Tetragonal CuGaO2 from first principles

CuGaO2 was built from CuGaSe2 (I-42d) by replacing Se by O.

Structure relaxed by r2SCAN in a DFT program. Relaxed separately: PBEsol and the machine-learned potential PET-OMat-S.

Computing times, on virtual CPUs of a shared AMD EPYC server
Method | k-points | One run
r2SCAN | 12×12×12 | 2.2 min on 1 CPU
PBEsol | 12×12×12 | 88 s on 1 CPU
PET-OMat-S | n/a | under 1 s on 1 CPU
One run is the wall time to compute the 8-atom cell from scratch, at fixed geometry with those k-points, plus any analysis of its bands, orbitals and charges, which differs between methods.

A machine-learned potential finds that this structure, once disturbed, distorts and gains at least 6 meV per atom. The density of states is a broadened average over interpolated bands, and can be 20% or more from the value at the Fermi level itself.

data_CuGaO2
_symmetry_space_group_name_H-M 'I-42d'
_symmetry_Int_Tables_number 122
_cell_length_a 4.644
_cell_length_b 4.644
_cell_length_c 8.699
_cell_angle_alpha 90
_cell_angle_beta 90
_cell_angle_gamma 90
loop_
_atom_site_label
_atom_site_fract_x
_atom_site_fract_y
_atom_site_fract_z
Cu1 0 0 0
Ga1 0 0 0.5
O1 0.25 0.2054 0.375

Formation energy (eV/atom): r2SCAN gives −1.333, PBEsol gives −1.202
Volume per atom (Å³): r2SCAN gives 11.73, PBEsol gives 11.64, PET-OMat-S gives 12.20
Density of states at E_F (states/eV per atom): r2SCAN gives 0.51, PBEsol gives 0.51
Highest phonon at Γ (cm⁻¹): PBEsol gives 645, PET-OMat-S gives 619

It has no band gap in r2SCAN, and the states at the Fermi level are mainly Cu d.

A sample of this composition has been made, with a cell that fits Pna21 (Nagatani et al., 2015).

At 0 K, PBEsol finds it unstable, with imaginary vibration at the zone centre (down to 75i cm⁻¹).